Computed properties of Ba2AlTaO6 (Fm-3m)

This crystal was modelled from Ba2BiTaO6 (R-3) by replacing Bi by Al.

How was it computed?
GPAW relaxed the cell in PBEsol, with GPAW's PBE PAW data sets, plane waves to 800 eV, Gaussian smearing of 0.02 eV. That geometry also served for G0W0@PBEsol (VASP) and TPSS (VASP). A copy was also relaxed with the machine-learned potential SevenNet-l3i5.

Computing times, on virtual CPUs of a shared Intel Xeon (Granite Rapids) server
Method | k-points | One run
PBEsol (GPAW) | 5×5×5 | 3.1 min on 2 CPUs
TPSS (VASP) | 5×5×5 | not given
HSEsol (our DFT code) | 3×3×3 | not given
G0W0@PBEsol (VASP) | 2×2×2 | not given
SevenNet-l3i5 | n/a | under 1 s on 1 CPU
One run is the wall time to compute the 10-atom cell from scratch, at fixed geometry with those k-points, plus any analysis of its bands, orbitals and charges, which differs between methods.

The G0W0@PBEsol gap is rough, as its k-mesh is coarse.

Where are the atoms?
The crystal is cubic (Fm-3m). Its primitive cell in POSCAR format:
Ba2AlTaO6
1.0
2.8158 1.6257 4.5982
-2.8158 1.6257 4.5982
0 -3.2514 4.5982
O Ba Ta Al
6 2 1 1
Direct
0.7522 0.2478 0.2478
0.2478 0.2478 0.7522
0.2478 0.7522 0.2478
0.2478 0.7522 0.7522
0.7522 0.2478 0.7522
0.7522 0.7522 0.2478
0.75 0.75 0.75
0.25 0.25 0.25
0.5 0.5 0.5
0 0 0

Ta has 6 O at 2.01 Å; Al has 6 O at 1.97 Å.

What does the calculation predict?
Property | Method and value
Band gap (eV) | PBEsol gives 3.56, G0W0@PBEsol gives 5.26, TPSS gives 3.69
Formation energy (eV/atom) | PBEsol gives −3.081, SevenNet-l3i5 gives −2.986
Volume per atom (Å³) | PBEsol gives 12.63, SevenNet-l3i5 gives 13.07
Bulk modulus (GPa) | PBEsol gives 175, SevenNet-l3i5 gives 164
Harmonic-mean electron mass (m_e) | PBEsol gives 0.817, TPSS gives 0.823
Harmonic-mean hole mass (m_e) | TPSS gives 1.11

In PBEsol the gap is direct; the valence edge is mainly O p; the conduction edge is mainly Ta d.

What is known of its stability?
At 0 K, PBEsol finds no imaginary vibration at the zone centre.